Computed properties of Ta2Ir6B (Fm-3m)

This crystal was modelled from Zr2Ir6B (Fm-3m) by replacing Zr by Ta.

r2SCAN: meta-GGA DFT (our DFT code), gave the structure
PBEsol: plane-wave DFT (our DFT code), relaxed for itself

Computing times, on virtual CPUs of a shared AMD EPYC server
Method | k-points | One run
r2SCAN (our DFT code) | 8×8×8 | 35 s on 1 CPU
PBEsol (our DFT code) | 8×8×8 | 20 s on 1 CPU
r2SCAN+SOC (VASP) | 8×8×8 | not given
MS-B86bl (VASP) | 8×8×8 | not given
HSE06 (our DFT code) | 8×8×8 | 32 s on 12 CPUs
HISS (our DFT code) | 8×8×8 | 31 s on 12 CPUs
One run is the wall time to compute the 9-atom cell from scratch, at fixed geometry with those k-points, plus any analysis of its bands, orbitals and charges, which differs between methods.

The resistivity is only the part that phonons cause in a perfect, ordered crystal, by the Boltzmann equation with harmonic phonons and no thermal expansion. In tests, half of 74 compounds measured 1.1 to 2 times r2SCAN's value, or 1.2 to 2.1 times PBEsol's, in part from their defects. A quarter measured more, carbides often several times as much, and a few about a third less than was computed. Spin-orbit coupling is left out, and can matter with Ir or Ta: in tests with Ta, W, Re, Ir and Pt, leaving it out put the resistivity 4 to 36% low.

data_Ta2Ir6B
_symmetry_space_group_name_H-M 'Fm-3m'
_symmetry_Int_Tables_number 225
_cell_length_a 7.979
_cell_length_b 7.979
_cell_length_c 7.979
_cell_angle_alpha 90
_cell_angle_beta 90
_cell_angle_gamma 90
loop_
_atom_site_label
_atom_site_fract_x
_atom_site_fract_y
_atom_site_fract_z
B1 0 0 0
Ta1 0.25 0.25 0.25
Ir1 0 0 0.2583

At 0 K, r2SCAN finds no imaginary vibration in a supercell of 72 atoms.

Method | Formation energy (eV/atom) | Volume per atom (Å³) | Resistivity from phonons at 300 K (mean over directions), in μΩ cm | Bulk modulus (GPa)
r2SCAN | −0.571 | 14.11 | 30.7 | n/a
PBEsol | −0.531 | 13.96 | 28.4 | 338

It has no band gap in r2SCAN, and the states at the Fermi level are mainly Ir d and Ta d. It has none in HSE06 or HISS either.